Relaxed structures: MoGeO4

In MoGeO4, every Ge atom was replaced by Si or Sn. Each began in the structure of MoGeO4, and the atoms and the lattice relaxed within its symmetry.

MoSiO4 (Cmmm), spin-polarized, relaxed in PBE (VASP):
{"group": "Cmmm", "cell": {"a": 6.401, "b": 6.588, "c": 2.725}, "sites": [["Mo", "2a", 0, 0, 0], ["O", "4g", 0.1849, 0.5, 0], ["O", "4j", 0, 0.2295, 0.5], ["Si", "2c", 0, 0.5, 0.5]]}

MoSnO4 (Cmmm), spin-polarized, relaxed in PBE (VASP):
{"group": "Cmmm", "cell": {"a": 6.757, "b": 6.86, "c": 3.156}, "sites": [["Mo", "2a", 0, 0, 0], ["O", "4g", 0.2033, 0.5, 0], ["O", "4j", 0, 0.1951, 0.5], ["Sn", "2c", 0, 0.5, 0.5]]}

MoSiO4 (Cmmm), held on the lattice of MoGeO4, spin-polarized, relaxed in PBE (VASP):
{"group": "Cmmm", "cell": {"a": 6.546, "b": 6.729, "c": 2.879}, "sites": [["Mo", "2a", 0, 0, 0], ["O", "4g", 0.1829, 0.5, 0], ["O", "4j", 0, 0.2253, 0.5], ["Si", "2c", 0, 0.5, 0.5]]}
